Relaxed structures: La3CrAlS7

In La3CrAlS7, one S atom in 14 (site 1 of 3) was replaced by Cl, As or Se. All runs used one cell of 24 atoms, in which the atoms and the lattice relaxed.

Cl substituting for S (site 1 of 3) in La3CrAlS7 (P63), 1 in 14, spin-polarized, relaxed in r2SCAN:
{"group": "P3", "cell": {"a": 10.377, "c": 5.93}, "sites": [["Al", "1b", "1/3", "2/3", 0.6047], ["Al", "1c", "2/3", "1/3", 0.0737], ["Cl", "1b", "1/3", "2/3", 0.2258], ["Cr", "1a", 0, 0, 0.2263], ["Cr", "1a", 0, 0, 0.7227], ["La", "3d", 0.118, 0.7612, 0.9859], ["La", "3d", 0.3707, 0.1307, 0.4901], ["S", "1c", "2/3", "1/3", 0.7022], ["S", "3d", 0.0823, 0.8475, 0.4718], ["S", "3d", 0.1066, 0.5162, 0.7322], ["S", "3d", 0.2337, 0.0801, 0.9718], ["S", "3d", 0.5161, 0.4107, 0.2211]]}

Cl substituting for S (site 1 of 3) in La3CrAlS7 (P63), 1 in 14, spin-polarized, relaxed in PBEsol:
{"group": "P3", "cell": {"a": 10.283, "c": 5.71}, "sites": [["Al", "1b", "1/3", "2/3", 0.6016], ["Al", "1c", "2/3", "1/3", 0.0729], ["Cl", "1b", "1/3", "2/3", 0.2106], ["Cr", "1a", 0, 0, 0.2307], ["Cr", "1a", 0, 0, 0.7286], ["La", "3d", 0.1181, 0.7617, 0.9844], ["La", "3d", 0.3687, 0.1295, 0.4885], ["S", "1c", "2/3", "1/3", 0.6891], ["S", "3d", 0.0788, 0.8518, 0.4794], ["S", "3d", 0.1038, 0.5125, 0.7291], ["S", "3d", 0.2269, 0.077, 0.9795], ["S", "3d", 0.5124, 0.4101, 0.2193]]}

Cl substituting for S (site 1 of 3) in La3CrAlS7 (P63), 1 in 14, spin-polarized, relaxed in r2SCAN+rVV10:
{"group": "P3", "cell": {"a": 10.325, "c": 5.896}, "sites": [["Al", "1a", 0, 0, 0.3974], ["Al", "1b", "1/3", "2/3", 0.9267], ["Cl", "1a", 0, 0, 0.7779], ["Cr", "1c", "2/3", "1/3", 0.2754], ["Cr", "1c", "2/3", "1/3", 0.7721], ["La", "3d", 0.0374, 0.5722, 0.5097], ["La", "3d", 0.3089, 0.0955, 0.0136], ["S", "1b", "1/3", "2/3", 0.2995], ["S", "3d", 0.0779, 0.8497, 0.2702], ["S", "3d", 0.1829, 0.437, 0.7802], ["S", "3d", 0.4309, 0.1808, 0.5258], ["S", "3d", 0.513, 0.4144, 0.0261]]}

As substituting for S (site 1 of 3) in La3CrAlS7 (P63), 1 in 14, spin-polarized, relaxed in r2SCAN:
{"group": "P3", "cell": {"a": 10.242, "c": 6.204}, "sites": [["Al", "1b", "1/3", "2/3", 0.4099], ["Al", "1c", "2/3", "1/3", 0.9095], ["As", "1b", "1/3", "2/3", 0.7815], ["Cr", "1a", 0, 0, 0.2976], ["Cr", "1a", 0, 0, 0.7976], ["La", "3d", 0.1403, 0.3807, 0.9953], ["La", "3d", 0.3781, 0.2422, 0.4904], ["S", "1c", "2/3", "1/3", 0.2695], ["S", "3d", 0.081, 0.2186, 0.5515], ["S", "3d", 0.1006, 0.585, 0.266], ["S", "3d", 0.2202, 0.1384, 0.0531], ["S", "3d", 0.5161, 0.1056, 0.7637]]}

As substituting for S (site 1 of 3) in La3CrAlS7 (P63), 1 in 14, spin-polarized, relaxed in PBEsol:
{"group": "P3", "cell": {"a": 10.103, "c": 6.064}, "sites": [["Al", "1b", "1/3", "2/3", 0.5927], ["Al", "1c", "2/3", "1/3", 0.0895], ["As", "1b", "1/3", "2/3", 0.2132], ["Cr", "1a", 0, 0, 0.2037], ["Cr", "1a", 0, 0, 0.7036], ["La", "3d", 0.1401, 0.7621, 0.0021], ["La", "3d", 0.3765, 0.1373, 0.5071], ["S", "1c", "2/3", "1/3", 0.7223], ["S", "3d", 0.0808, 0.8633, 0.4519], ["S", "3d", 0.096, 0.5129, 0.7351], ["S", "3d", 0.2185, 0.0813, 0.9513], ["S", "3d", 0.514, 0.4128, 0.2355]]}

As substituting for S (site 1 of 3) in La3CrAlS7 (P63), 1 in 14, spin-polarized, relaxed in r2SCAN+rVV10:
{"group": "P3", "cell": {"a": 10.201, "c": 6.148}, "sites": [["Al", "1a", 0, 0, 0.4116], ["Al", "1c", "2/3", "1/3", 0.9124], ["As", "1a", 0, 0, 0.7852], ["Cr", "1b", "1/3", "2/3", 0.2916], ["Cr", "1b", "1/3", "2/3", 0.7917], ["La", "3d", 0.0936, 0.8069, 0.9982], ["La", "3d", 0.4699, 0.0445, 0.4936], ["S", "1c", "2/3", "1/3", 0.2743], ["S", "3d", 0.1116, 0.5269, 0.0462], ["S", "3d", 0.1944, 0.748, 0.5452], ["S", "3d", 0.2344, 0.0831, 0.2691], ["S", "3d", 0.4375, 0.2546, 0.7673]]}

Se substituting for S (site 1 of 3) in La3CrAlS7 (P63), 1 in 14, spin-polarized, relaxed in r2SCAN:
{"group": "P3", "cell": {"a": 10.286, "c": 6.084}, "sites": [["Al", "1a", 0, 0, 0.4035], ["Al", "1b", "1/3", "2/3", 0.9186], ["Cr", "1c", "2/3", "1/3", 0.2877], ["Cr", "1c", "2/3", "1/3", 0.7844], ["La", "3d", 0.041, 0.5736, 0.5002], ["La", "3d", 0.2978, 0.0949, 0.0046], ["S", "1b", "1/3", "2/3", 0.2834], ["S", "3d", 0.0798, 0.849, 0.2685], ["S", "3d", 0.1832, 0.4384, 0.7719], ["S", "3d", 0.4399, 0.1886, 0.537], ["S", "3d", 0.5213, 0.4151, 0.0392], ["Se", "1a", 0, 0, 0.784]]}

Se substituting for S (site 1 of 3) in La3CrAlS7 (P63), 1 in 14, spin-polarized, relaxed in PBEsol:
{"group": "P3", "cell": {"a": 10.171, "c": 5.92}, "sites": [["Al", "1b", "1/3", "2/3", 0.5963], ["Al", "1c", "2/3", "1/3", 0.0788], ["Cr", "1a", 0, 0, 0.2206], ["Cr", "1a", 0, 0, 0.7191], ["La", "3d", 0.1299, 0.7626, 0.992], ["La", "3d", 0.3725, 0.1339, 0.4959], ["S", "1c", "2/3", "1/3", 0.7053], ["S", "3d", 0.0808, 0.8563, 0.4697], ["S", "3d", 0.0987, 0.5125, 0.7301], ["S", "3d", 0.2248, 0.0803, 0.9689], ["S", "3d", 0.514, 0.4125, 0.226], ["Se", "1b", "1/3", "2/3", 0.2065]]}

Se substituting for S (site 1 of 3) in La3CrAlS7 (P63), 1 in 14, spin-polarized, relaxed in r2SCAN+rVV10:
{"group": "P3", "cell": {"a": 10.248, "c": 6.032}, "sites": [["Al", "1b", "1/3", "2/3", 0.5948], ["Al", "1c", "2/3", "1/3", 0.0791], ["Cr", "1a", 0, 0, 0.2202], ["Cr", "1a", 0, 0, 0.7175], ["La", "3d", 0.1306, 0.7619, 0.9932], ["La", "3d", 0.374, 0.1344, 0.4974], ["S", "1c", "2/3", "1/3", 0.7124], ["S", "3d", 0.0822, 0.8543, 0.4682], ["S", "3d", 0.1012, 0.5154, 0.7287], ["S", "3d", 0.2285, 0.082, 0.9666], ["S", "3d", 0.5164, 0.4127, 0.2252], ["Se", "1b", "1/3", "2/3", 0.2122]]}
